Relaxed structures: CdHgZn2Te4

Biaxial strain was applied to CdHgZn2Te4 in the (001) plane. Positive strain is tensile. Indices refer to the conventional cell of the ordered crystal (Pm). On the hexagonal axes of the simpler crystal in which Cd and Hg aren't told apart, (001) is of the type {10-10}. The atoms and the rest of the lattice relaxed, so that the only stress is the imposed one.

CdHgZn2Te4 (Pm), relaxed in HSE06 (VASP):
{"group": "Pm", "cell": {"a": 7.395, "b": 4.479, "c": 7.753, "beta": 90.0}, "sites": [["Cd", "1b", 0.4959, 0.5, 0.833], ["Hg", "1a", 0.493, 0, 0.3332], ["Te", "1a", 0.112, 0, 0.3334], ["Te", "1a", 0.6414, 0, 0.6667], ["Te", "1b", 0.1131, 0.5, 0.8334], ["Te", "1b", 0.6412, 0.5, 0.1667], ["Zn", "1a", 0.0017, 0, 0.6671], ["Zn", "1b", 0.0017, 0.5, 0.1665]]}

CdHgZn2Te4 (Pm), -2.4% biaxial strain in the (001) plane, relaxed in HSE06 (VASP):
{"group": "Pm", "cell": {"a": 7.217, "b": 4.371, "c": 7.922, "beta": 90.09}, "sites": [["Cd", "1b", 0.4978, 0.5, 0.8315], ["Hg", "1a", 0.4945, 0, 0.3314], ["Te", "1a", 0.1092, 0, 0.3404], ["Te", "1a", 0.6396, 0, 0.6584], ["Te", "1b", 0.1108, 0.5, 0.8404], ["Te", "1b", 0.6398, 0.5, 0.1587], ["Zn", "1a", 0.004, 0, 0.6699], ["Zn", "1b", 0.0043, 0.5, 0.1693]]}

CdHgZn2Te4 (Pm), -2.4% biaxial strain in the (001) plane, relaxed in PBEsol (VASP):
{"group": "Pm", "cell": {"a": 7.15, "b": 4.325, "c": 7.841, "beta": 90.06}, "sites": [["Cd", "1b", 0.4969, 0.5, 0.8311], ["Hg", "1a", 0.4934, 0, 0.3312], ["Te", "1a", 0.1073, 0, 0.3412], ["Te", "1a", 0.6409, 0, 0.6583], ["Te", "1b", 0.1101, 0.5, 0.841], ["Te", "1b", 0.6413, 0.5, 0.1574], ["Zn", "1a", 0.0049, 0, 0.6704], ["Zn", "1b", 0.0052, 0.5, 0.1694]]}

CdHgZn2Te4 (Pm), -2.4% biaxial strain in the (001) plane, relaxed in r2SCAN (VASP):
{"group": "Pm", "cell": {"a": 7.218, "b": 4.361, "c": 7.895, "beta": 90.1}, "sites": [["Cd", "1b", 0.497, 0.5, 0.8316], ["Hg", "1a", 0.4927, 0, 0.3314], ["Te", "1a", 0.1077, 0, 0.3405], ["Te", "1a", 0.6413, 0, 0.6588], ["Te", "1b", 0.1105, 0.5, 0.8403], ["Te", "1b", 0.642, 0.5, 0.1583], ["Zn", "1a", 0.004, 0, 0.6701], ["Zn", "1b", 0.0048, 0.5, 0.169]]}

CdHgZn2Te4 (Pm), -1.2% biaxial strain in the (001) plane, relaxed in HSE06 (VASP):
{"group": "Pm", "cell": {"a": 7.305, "b": 4.425, "c": 7.835, "beta": 90.05}, "sites": [["Cd", "1b", 0.4967, 0.5, 0.8326], ["Hg", "1a", 0.4938, 0, 0.3327], ["Te", "1a", 0.1107, 0, 0.3365], ["Te", "1a", 0.6405, 0, 0.663], ["Te", "1b", 0.1119, 0.5, 0.8365], ["Te", "1b", 0.6406, 0.5, 0.1631], ["Zn", "1a", 0.0028, 0, 0.668], ["Zn", "1b", 0.003, 0.5, 0.1675]]}

CdHgZn2Te4 (Pm), -1.2% biaxial strain in the (001) plane, relaxed in PBEsol (VASP):
{"group": "Pm", "cell": {"a": 7.238, "b": 4.378, "c": 7.749, "beta": 90.02}, "sites": [["Cd", "1b", 0.4956, 0.5, 0.8322], ["Hg", "1a", 0.4927, 0, 0.3325], ["Te", "1a", 0.1091, 0, 0.3371], ["Te", "1a", 0.6419, 0, 0.6631], ["Te", "1b", 0.1113, 0.5, 0.8369], ["Te", "1b", 0.6421, 0.5, 0.1619], ["Zn", "1a", 0.0035, 0, 0.6686], ["Zn", "1b", 0.0038, 0.5, 0.1678]]}

CdHgZn2Te4 (Pm), -1.2% biaxial strain in the (001) plane, relaxed in r2SCAN (VASP):
{"group": "Pm", "cell": {"a": 7.307, "b": 4.414, "c": 7.807, "beta": 90.05}, "sites": [["Cd", "1b", 0.4961, 0.5, 0.832], ["Hg", "1a", 0.4921, 0, 0.332], ["Te", "1a", 0.1092, 0, 0.3371], ["Te", "1a", 0.6424, 0, 0.6629], ["Te", "1b", 0.1118, 0.5, 0.8369], ["Te", "1b", 0.6427, 0.5, 0.1621], ["Zn", "1a", 0.0027, 0, 0.6688], ["Zn", "1b", 0.0031, 0.5, 0.1681]]}

CdHgZn2Te4 (Pm), +1.2% biaxial strain in the (001) plane, relaxed in HSE06 (VASP):
{"group": "Pm", "cell": {"a": 7.483, "b": 4.532, "c": 7.676, "beta": 90.03}, "sites": [["Cd", "1b", 0.4951, 0.5, 0.1666], ["Hg", "1a", 0.4924, 0, 0.6665], ["Te", "1a", 0.1132, 0, 0.6695], ["Te", "1a", 0.6421, 0, 0.3296], ["Te", "1b", 0.114, 0.5, 0.1696], ["Te", "1b", 0.6419, 0.5, 0.8298], ["Zn", "1a", 0.0006, 0, 0.3339], ["Zn", "1b", 0.0007, 0.5, 0.8344]]}

CdHgZn2Te4 (Pm), +1.2% biaxial strain in the (001) plane, relaxed in PBEsol (VASP):
{"group": "Pm", "cell": {"a": 7.414, "b": 4.484, "c": 7.577, "beta": 90.01}, "sites": [["Cd", "1b", 0.494, 0.5, 0.166], ["Hg", "1a", 0.4911, 0, 0.6656], ["Te", "1a", 0.1118, 0, 0.6705], ["Te", "1a", 0.6436, 0, 0.3278], ["Te", "1b", 0.1137, 0.5, 0.1708], ["Te", "1b", 0.6437, 0.5, 0.8294], ["Zn", "1a", 0.0009, 0, 0.3345], ["Zn", "1b", 0.0012, 0.5, 0.8354]]}

CdHgZn2Te4 (Pm), +1.2% biaxial strain in the (001) plane, relaxed in r2SCAN (VASP):
{"group": "Pm", "cell": {"a": 7.485, "b": 4.521, "c": 7.642, "beta": 90.04}, "sites": [["Cd", "1b", 0.4943, 0.5, 0.1664], ["Hg", "1a", 0.4905, 0, 0.6661], ["Te", "1a", 0.1116, 0, 0.67], ["Te", "1a", 0.6442, 0, 0.3285], ["Te", "1b", 0.1138, 0.5, 0.1702], ["Te", "1b", 0.6441, 0.5, 0.8297], ["Zn", "1a", 0.0006, 0, 0.3342], ["Zn", "1b", 0.0008, 0.5, 0.8349]]}

CdHgZn2Te4 (Pm), +2.4% biaxial strain in the (001) plane, relaxed in HSE06 (VASP):
{"group": "Pm", "cell": {"a": 7.572, "b": 4.586, "c": 7.601, "beta": 90.07}, "sites": [["Cd", "1b", 0.4944, 0.5, 0.1665], ["Hg", "1a", 0.492, 0, 0.6663], ["Te", "1a", 0.1143, 0, 0.6723], ["Te", "1a", 0.6428, 0, 0.3261], ["Te", "1b", 0.1148, 0.5, 0.1724], ["Te", "1b", 0.6425, 0.5, 0.8266], ["Zn", "1a", 0.9996, 0, 0.3347], ["Zn", "1b", 0.9998, 0.5, 0.8353]]}

CdHgZn2Te4 (Pm), +2.4% biaxial strain in the (001) plane, relaxed in PBEsol (VASP):
{"group": "Pm", "cell": {"a": 7.498, "b": 4.537, "c": 7.502, "beta": 90.01}, "sites": [["Cd", "1b", 0.1656, 0.5, 0.4932], ["Hg", "1a", 0.665, 0, 0.4905], ["Te", "1a", 0.3237, 0, 0.6444], ["Te", "1a", 0.6738, 0, 0.113], ["Te", "1b", 0.174, 0.5, 0.1146], ["Te", "1b", 0.8257, 0.5, 0.6443], ["Zn", "1a", 0.3357, 0, 0.9999], ["Zn", "1b", 0.8365, 0.5, 0]]}

CdHgZn2Te4 (Pm), +2.4% biaxial strain in the (001) plane, relaxed in r2SCAN (VASP):
{"group": "Pm", "cell": {"a": 7.567, "b": 4.575, "c": 7.573, "beta": 90.07}, "sites": [["Cd", "1b", 0.1668, 0.5, 0.4939], ["Hg", "1a", 0.6665, 0, 0.49], ["Te", "1a", 0.3254, 0, 0.6449], ["Te", "1a", 0.6724, 0, 0.1126], ["Te", "1b", 0.1726, 0.5, 0.1147], ["Te", "1b", 0.8268, 0.5, 0.6447], ["Zn", "1a", 0.3343, 0, 0.9995], ["Zn", "1b", 0.8352, 0.5, 0.9997]]}

CdHgZn2Te4 (Pm), +2.4% biaxial strain in the (001) plane, other dimensions held, relaxed in HSE06 (VASP):
{"group": "Pm", "cell": {"a": 7.572, "b": 4.586, "c": 7.753, "beta": 90.01}, "sites": [["Cd", "1b", 0.4959, 0.5, 0.8327], ["Hg", "1a", 0.4934, 0, 0.3329], ["Te", "1a", 0.1138, 0, 0.331], ["Te", "1a", 0.6415, 0, 0.67], ["Te", "1b", 0.1142, 0.5, 0.831], ["Te", "1b", 0.6412, 0.5, 0.1698], ["Zn", "1a", 0.9999, 0, 0.6665], ["Zn", "1b", 0.0001, 0.5, 0.1661]]}

CdHgZn2Te4 (Pm), +2.4% biaxial strain in the (001) plane, other dimensions held, relaxed in PBEsol (VASP):
{"group": "Pm", "cell": {"a": 7.502, "b": 4.537, "c": 7.661, "beta": 90.0}, "sites": [["Cd", "1b", 0.505, 0.5, 0.8335], ["Hg", "1a", 0.5078, 0, 0.3338], ["Te", "1a", 0.3571, 0, 0.6715], ["Te", "1a", 0.8876, 0, 0.3302], ["Te", "1b", 0.3572, 0.5, 0.1701], ["Te", "1b", 0.886, 0.5, 0.83], ["Zn", "1a", 0.9997, 0, 0.6659], ["Zn", "1b", 0.9995, 0.5, 0.165]]}

CdHgZn2Te4 (Pm), +2.4% biaxial strain in the (001) plane, other dimensions held, relaxed in r2SCAN (VASP):
{"group": "Pm", "cell": {"a": 7.573, "b": 4.575, "c": 7.72, "beta": 90.01}, "sites": [["Cd", "1b", 0.4953, 0.5, 0.1668], ["Hg", "1a", 0.4917, 0, 0.6663], ["Te", "1a", 0.1121, 0, 0.6697], ["Te", "1a", 0.6437, 0, 0.3287], ["Te", "1b", 0.1141, 0.5, 0.1698], ["Te", "1b", 0.6435, 0.5, 0.8299], ["Zn", "1a", 0.9998, 0, 0.3341], ["Zn", "1b", 0.9998, 0.5, 0.8348]]}
